Relaxed structures: Bi2O2Se

A uniaxial stress strained Bi2O2Se along [001]. Positive strain is tensile. The atoms and the rest of the lattice relaxed, so that the only stress is the imposed one.

Bi2O2Se (I4/mmm), -1.5% uniaxial strain along [001], relaxed in PBE (Quantum ESPRESSO):
{"group": "I4/mmm", "cell": {"a": 3.935, "c": 12.206}, "sites": [["Bi", "4e", 0, 0, 0.3535], ["O", "4d", 0, 0.5, 0.25], ["Se", "2a", 0, 0, 0]]}

Bi2O2Se (I4/mmm), -0.75% uniaxial strain along [001], relaxed in PBE (Quantum ESPRESSO):
{"group": "I4/mmm", "cell": {"a": 3.93, "c": 12.299}, "sites": [["Bi", "4e", 0, 0, 0.3533], ["O", "4d", 0, 0.5, 0.25], ["Se", "2a", 0, 0, 0]]}

Bi2O2Se (I4/mmm), +0.75% uniaxial strain along [001], relaxed in PBE (Quantum ESPRESSO):
{"group": "I4/mmm", "cell": {"a": 3.919, "c": 12.485}, "sites": [["Bi", "4e", 0, 0, 0.3527], ["O", "4d", 0, 0.5, 0.25], ["Se", "2a", 0, 0, 0]]}

Bi2O2Se (I4/mmm), +1.5% uniaxial strain along [001], relaxed in PBE (Quantum ESPRESSO):
{"group": "I4/mmm", "cell": {"a": 3.914, "c": 12.578}, "sites": [["Bi", "4e", 0, 0, 0.3524], ["O", "4d", 0, 0.5, 0.25], ["Se", "2a", 0, 0, 0]]}

Bi2O2Se (I4/mmm), +1.5% uniaxial strain along [001], other dimensions held, relaxed in PBE (Quantum ESPRESSO):
{"group": "I4/mmm", "cell": {"a": 3.924, "c": 12.578}, "sites": [["Bi", "4e", 0, 0, 0.3522], ["O", "4d", 0, 0.5, 0.25], ["Se", "2a", 0, 0, 0]]}
